Crystal record: Rb2Cr4O9 (P42/m)

The starting structure is that of Cs2V4O9 (P42/m), with V replaced by Cr, and Cs replaced by Rb.

VASP relaxed the atoms and the lattice in PBE+U, with PBE PAW potentials (O, Cr_pv, Rb_sv), a 520 eV cutoff, Gaussian smearing of 0.05 eV, U = 3.7 eV on Cr d and 4×4×2 k-points along the computed cell's own vectors. r2SCAN was run once at that geometry, with no U, from the same starting spins. Its potential for Cr has the 3p shell in the core. The spins are collinear and spin–orbit coupling is left out, so no moment has an orbital part. An atom's moment is the part within a sphere round it, so the atoms' moments needn't add up to the cell's. In a test, such moments on V to Ni lay typically 0.2 to 0.4 μB from measured ordered moments. In a test, a search of spin orders like the one below ended with antiparallel spins for three in four known antiferromagnets, and with parallel ones for seven in eight ferromagnets.

Computing times, on virtual CPUs of a shared server
Method | k-points | Work | Runs | Total CPU time
PBE+U (VASP) | 4×4×2 | 1 cell of 30 atoms, relaxed | 4 | 3.9 h
r2SCAN (VASP) | 4×4×2 | 1 cell of 30 atoms, fixed geometry | 1 | 92 min
A total includes any relaxation, mostly from another method's geometry, and further runs for band edges, spin states, other properties or references, whose cells and meshes can differ.

The PBE+U formation energy is against the pure elements, each relaxed by the same method but with no U on Cr. It includes the fitted corrections of Wang et al. (2021) that the Materials Project uses: −0.687 eV for each O and −1.999 eV for each Cr. In a test on known compounds, such values lay typically 0.05 eV per atom from measured enthalpies, and over 0.18 in one case of ten. It doesn't show whether the crystal is stable against other compounds.

Net spin moment of the 30-atom cell: PBE+U gives 16.00 μB, r2SCAN gives 16.00 μB
Formation energy: PBE+U gives −1.944 eV/atom
Volume: PBE+U gives 16.68 Å³ per atom

In PBE+U the state given has parallel spins, and a gap at the computed k-points. Its spins started with sizes of 4 μB on Cr. The crystal was first relaxed from a start with parallel spins, and two other patterns of signs were then tried at that geometry. The first state is the one given. The nearest other had antiparallel spins that cancel, and lay within 1 meV per atom of Cr of it, above or below. So small a difference leaves the true order open. The relaxation kept the symmetry of the atoms and their starting spins. Any distortions of under 0.02 Å were then averaged out.

The crystal is tetragonal (P42/m). Its 30-atom cell in extended XYZ format, in Å:
30
Lattice="5.8203 0 0 0 5.8203 0 0 0 14.7712" pbc="T T T"
O 4.468 4.539 13.289
O 4.539 1.353 8.868
O 1.281 4.468 8.868
O 1.057 2.167 4.25
O 3.653 1.057 3.136
O 4.539 1.353 5.903
O 4.764 3.653 10.521
O 1.353 1.281 13.289
O 2.167 4.764 3.136
O 1.353 1.281 1.482
O 2.167 4.764 11.636
O 1.057 2.167 10.521
O 0 0 11.078
O 3.653 1.057 11.636
O 4.468 4.539 1.482
O 4.764 3.653 4.25
O 1.281 4.468 5.903
O 0 0 3.693
Cr 1.683 0.821 11.712
Cr 0.821 4.137 10.445
Cr 4.137 4.999 11.712
Cr 1.683 0.821 3.059
Cr 0.821 4.137 4.327
Cr 4.999 1.683 4.327
Cr 4.999 1.683 10.445
Cr 4.137 4.999 3.059
Rb 4.316 4.391 7.386
Rb 4.391 1.505 0
Rb 1.505 1.429 7.386
Rb 1.429 4.316 0

Spin moments in μB, in the same order of atoms:
PBE+U: −0.09 −0.09 −0.09 −0.07 −0.07 −0.09 −0.07 −0.09 −0.07 −0.09 −0.07 −0.07 −0.04 −0.07 −0.09 −0.07 −0.09 −0.04 2.12 2.12 2.12 2.12 2.12 2.12 2.12 2.12 0.00 0.00 0.00 0.00
r2SCAN: −0.04 −0.04 −0.04 −0.05 −0.05 −0.04 −0.05 −0.04 −0.05 −0.04 −0.05 −0.05 −0.01 −0.05 −0.04 −0.05 −0.04 −0.01 2.02 2.02 2.02 2.02 2.02 2.02 2.02 2.02 0.00 0.00 0.00 0.00